Relaxed structures: RuCo4Si10

A uniaxial stress strained RuCo4Si10 along [0001]. Positive strain is tensile. Indices refer to the conventional cell of the ordered crystal (R-3m). On the cubic axes of the simpler crystal in which Co and Ru aren't told apart, [0001] is of the type <111>. The atoms and the rest of the lattice relaxed, so that the only stress is the imposed one.

RuCo4Si10 (R-3m), -3% uniaxial strain along [0001], relaxed in PBE (VASP):
{"group": "R-3m", "cell": {"a": 3.825, "c": 46.708}, "sites": [["Co", "6c", 0, 0, 0.199], ["Co", "6c", 0, 0, 0.4031], ["Ru", "3a", 0, 0, 0], ["Si", "6c", 0, 0, 0.0534], ["Si", "6c", 0, 0, 0.1499], ["Si", "6c", 0, 0, 0.2482], ["Si", "6c", 0, 0, 0.355], ["Si", "6c", 0, 0, 0.4521]]}

RuCo4Si10 (R-3m), -1.5% uniaxial strain along [0001], relaxed in PBE (VASP):
{"group": "R-3m", "cell": {"a": 3.804, "c": 47.431}, "sites": [["Co", "6c", 0, 0, 0.1989], ["Co", "6c", 0, 0, 0.4032], ["Ru", "3a", 0, 0, 0], ["Si", "6c", 0, 0, 0.0532], ["Si", "6c", 0, 0, 0.1502], ["Si", "6c", 0, 0, 0.2475], ["Si", "6c", 0, 0, 0.3558], ["Si", "6c", 0, 0, 0.4518]]}

RuCo4Si10 (R-3m), +1.5% uniaxial strain along [0001], relaxed in PBE (VASP):
{"group": "R-3m", "cell": {"a": 3.765, "c": 48.875}, "sites": [["Co", "6c", 0, 0, 0.1986], ["Co", "6c", 0, 0, 0.4034], ["Ru", "3a", 0, 0, 0], ["Si", "6c", 0, 0, 0.0528], ["Si", "6c", 0, 0, 0.1509], ["Si", "6c", 0, 0, 0.2463], ["Si", "6c", 0, 0, 0.3569], ["Si", "6c", 0, 0, 0.4513]]}

RuCo4Si10 (R-3m), +3% uniaxial strain along [0001], relaxed in PBE (VASP):
{"group": "R-3m", "cell": {"a": 3.748, "c": 49.597}, "sites": [["Co", "6c", 0, 0, 0.1986], ["Co", "6c", 0, 0, 0.4034], ["Ru", "3a", 0, 0, 0], ["Si", "6c", 0, 0, 0.0527], ["Si", "6c", 0, 0, 0.1512], ["Si", "6c", 0, 0, 0.2458], ["Si", "6c", 0, 0, 0.3572], ["Si", "6c", 0, 0, 0.451]]}

RuCo4Si10 (R-3m), +3% uniaxial strain along [0001], other dimensions held, relaxed in PBE (VASP):
{"group": "R-3m", "cell": {"a": 3.784, "c": 49.597}, "sites": [["Co", "6c", 0, 0, 0.1986], ["Co", "6c", 0, 0, 0.4034], ["Ru", "3a", 0, 0, 0], ["Si", "6c", 0, 0, 0.0527], ["Si", "6c", 0, 0, 0.1511], ["Si", "6c", 0, 0, 0.246], ["Si", "6c", 0, 0, 0.3571], ["Si", "6c", 0, 0, 0.4512]]}
